Relaxed structures: NbCo4Cu

In NbCo4Cu, one Co atom in 16 was replaced by Zn or Ir. All runs used one cell of 24 atoms, in which the atoms and the lattice relaxed.

NbCo4Cu (F-43m), spin-polarized, relaxed in r2SCAN+rVV10:
{"group": "F-43m", "cell": {"a": 6.607}, "sites": [["Co", "16e", 0.125, 0.125, 0.375], ["Cu", "4d", 0.25, 0.25, 0.75], ["Nb", "4a", 0, 0, 0]]}

NbCo4Cu (F-43m), spin-polarized, relaxed in HSE06:
{"group": "F-43m", "cell": {"a": 6.728}, "sites": [["Co", "16e", 0.1264, 0.1264, 0.3736], ["Cu", "4d", 0.25, 0.25, 0.75], ["Nb", "4a", 0, 0, 0]]}

Zn substituting for Co in NbCo4Cu (F-43m), 1 in 16, spin-polarized, relaxed in r2SCAN:
{"group": "R3m", "cell": {"a": 9.387, "c": 11.574}, "sites": [["Co", "9b", 0.0105, 0.5052, 0.6261], ["Co", "9b", 0.0831, 0.1662, 0.7913], ["Co", "9b", 0.1677, 0.0838, 0.4518], ["Co", "18c", 0.0833, 0.4161, 0.7943], ["Cu", "3a", 0, 0, 0.2494], ["Cu", "9b", 0.167, 0.3339, 0.5832], ["Nb", "3a", 0, 0, 0.0023], ["Nb", "9b", 0.0047, 0.5023, 0.0018], ["Zn", "3a", 0, 0, 0.6198]]}

Zn substituting for Co in NbCo4Cu (F-43m), 1 in 16, spin-polarized, relaxed in PBEsol:
{"group": "R3m", "cell": {"a": 9.253, "c": 11.32}, "sites": [["Co", "9b", 0.007, 0.5035, 0.6247], ["Co", "9b", 0.0837, 0.1674, 0.7929], ["Co", "9b", 0.1659, 0.0829, 0.4513], ["Co", "18c", 0.0839, 0.4166, 0.7941], ["Cu", "3a", 0, 0, 0.2477], ["Cu", "9b", 0.1672, 0.3343, 0.584], ["Nb", "3a", 0, 0, 0.0012], ["Nb", "9b", 0.0075, 0.5038, 0.0021], ["Zn", "3a", 0, 0, 0.6212]]}

Zn substituting for Co in NbCo4Cu (F-43m), 1 in 16, spin-polarized, relaxed in r2SCAN+rVV10:
{"group": "R3m", "cell": {"a": 9.355, "c": 11.529}, "sites": [["Co", "9b", 0.0102, 0.5051, 0.6261], ["Co", "9b", 0.0831, 0.1662, 0.7913], ["Co", "9b", 0.1676, 0.0838, 0.452], ["Co", "18c", 0.0834, 0.4161, 0.7943], ["Cu", "3a", 0, 0, 0.2493], ["Cu", "9b", 0.1669, 0.3338, 0.5832], ["Nb", "3a", 0, 0, 0.0021], ["Nb", "9b", 0.0046, 0.5023, 0.0017], ["Zn", "3a", 0, 0, 0.6199]]}

Zn substituting for Co in NbCo4Cu (F-43m), 1 in 16, spin-polarized, relaxed in HSE06:
{"group": "R3m", "cell": {"a": 9.5, "c": 11.85}, "sites": [["Co", "9b", 0.0046, 0.5023, 0.6285], ["Co", "9b", 0.083, 0.1661, 0.7923], ["Co", "9b", 0.1661, 0.083, 0.4539], ["Co", "18c", 0.0001, 0.2495, 0.1266], ["Cu", "3a", 0, 0, 0.2492], ["Cu", "9b", 0.1673, 0.3346, 0.5818], ["Nb", "3a", 0, 0, 0.9992], ["Nb", "9b", 0.0032, 0.5016, 0.9999], ["Zn", "3a", 0, 0, 0.6227]]}

Ir substituting for Co in NbCo4Cu (F-43m), 1 in 16, spin-polarized, relaxed in r2SCAN:
{"group": "R3m", "cell": {"a": 9.359, "c": 11.756}, "sites": [["Co", "9b", 0.0838, 0.1676, 0.7992], ["Co", "9b", 0.1671, 0.3342, 0.9571], ["Co", "9b", 0.1685, 0.0843, 0.4516], ["Co", "18c", 0.0005, 0.2501, 0.1246], ["Cu", "3a", 0, 0, 0.2488], ["Cu", "9b", 0.1692, 0.3384, 0.5828], ["Ir", "3a", 0, 0, 0.6236], ["Nb", "3a", 0, 0, 0.0058], ["Nb", "9b", 0.1681, 0.3361, 0.334]]}

Ir substituting for Co in NbCo4Cu (F-43m), 1 in 16, spin-polarized, relaxed in PBEsol:
{"group": "R3m", "cell": {"a": 9.245, "c": 11.489}, "sites": [["Co", "9b", 0.0843, 0.1686, 0.7981], ["Co", "9b", 0.1667, 0.3334, 0.958], ["Co", "9b", 0.167, 0.0835, 0.4528], ["Co", "18c", 0.084, 0.4167, 0.7923], ["Cu", "3a", 0, 0, 0.2485], ["Cu", "9b", 0.1689, 0.3378, 0.5826], ["Ir", "3a", 0, 0, 0.6244], ["Nb", "3a", 0, 0, 0.0021], ["Nb", "9b", 0.0028, 0.5014, 0.9989]]}

Ir substituting for Co in NbCo4Cu (F-43m), 1 in 16, spin-polarized, relaxed in r2SCAN+rVV10:
{"group": "R3m", "cell": {"a": 9.328, "c": 11.709}, "sites": [["Co", "9b", 0.0838, 0.1677, 0.7992], ["Co", "9b", 0.1671, 0.3341, 0.9572], ["Co", "9b", 0.1685, 0.0842, 0.4517], ["Co", "18c", 0.0005, 0.25, 0.1247], ["Cu", "3a", 0, 0, 0.2488], ["Cu", "9b", 0.1691, 0.3382, 0.5828], ["Ir", "3a", 0, 0, 0.6237], ["Nb", "3a", 0, 0, 0.0054], ["Nb", "9b", 0.1678, 0.3356, 0.3338]]}
